Magnetic moments of Mn6AgCu2O12 (P-3)

The starting structure is that of NaLi2Ru6O12 (P-3), with Ru replaced by Mn, Li replaced by Cu, and Na replaced by Ag.

VASP relaxed the atoms and the lattice in PBE+U, with PBE PAW potentials (O, Mn_pv, Cu, Ag), a 520 eV cutoff, Gaussian smearing of 0.05 eV, U = 3.9 eV on Mn d and 3×3×8 k-points along the computed cell's own vectors. r2SCAN was run once at that geometry, with no U, from the same starting spins. The spins are collinear and spin–orbit coupling is left out, so no moment has an orbital part. An atom's moment is the part within a sphere round it, so the atoms' moments needn't add up to the cell's. In a test, such moments on V to Ni lay typically 0.2 to 0.4 μB from measured ordered moments. In a test, a search of spin orders like the one below ended with antiparallel spins for three in four known antiferromagnets, and with parallel ones for seven in eight ferromagnets.

Computing times, on virtual CPUs of a shared Intel Xeon server
Method | k-points | Work | Runs | Total CPU time
PBE+U (VASP) | 3×3×8 | 1 cell of 21 atoms, relaxed | 5 | 3.9 h
r2SCAN (VASP) | 3×3×8 | 1 cell of 21 atoms, fixed geometry | 1 | 4.3 h
A total includes any relaxation, mostly from another method's geometry, and further runs for band edges, spin states, other properties or references, whose cells and meshes can differ.

In a metal, r2SCAN tends to overstate moments. The PBE+U formation energy is against the pure elements, each relaxed by the same method but with no U on Mn. It includes the fitted corrections of Wang et al. (2021) that the Materials Project uses: −0.687 eV for each O and −1.668 eV for each Mn. In a test on known compounds, such values lay typically 0.05 eV per atom from measured enthalpies, and over 0.18 in one case of ten. It doesn't show whether the crystal is stable against other compounds.

The crystal is trigonal, P-3 (No. 147), with a = 9.327 Å, c = 2.925 Å. These and the sites are of the conventional cell, and the computed one has 21 atoms.

Element | Site | Position | Spin moment in PBE+U (μB) | Spin moment in r2SCAN (μB)
O | 6g | 0.6013, 0.1333, 0.2509 | −0.17 | −0.09
O | 6g | 0.2068, 0.3035, 0.2452 | −0.12 | −0.03
Mn | 6g | 0.0207, 0.3593, 0.2530 | 3.85 | 3.62
Cu | 2d | 1/3, 2/3, 0.2483 | −0.41 | −0.34
Ag | 1a | 0, 0, 0 | 0.01 | 0.03

Property | Method and value
Net spin moment of the 21-atom cell | PBE+U gives 21.00 μB, r2SCAN gives 21.00 μB
Formation energy | PBE+U gives −1.585 eV/atom
Volume | PBE+U gives 10.50 Å³ per atom

In PBE+U the state given has antiparallel spins that don't cancel, and no gap or one of under 0.1 eV. Its spins started with sizes of 5 μB on Mn and 1 μB on Cu. The crystal was first relaxed from a start with parallel spins, and two other patterns of signs were then tried at that geometry. The first state is the one given. The nearest other had antiparallel spins that don't cancel, with a net moment of 13.39 μB for this cell, and lay 48 meV per atom of Cu or Mn above it. An order that wasn't tried may lie lower. The relaxation kept the symmetry of the atoms and their starting spins. Any distortions of under 0.02 Å were then averaged out.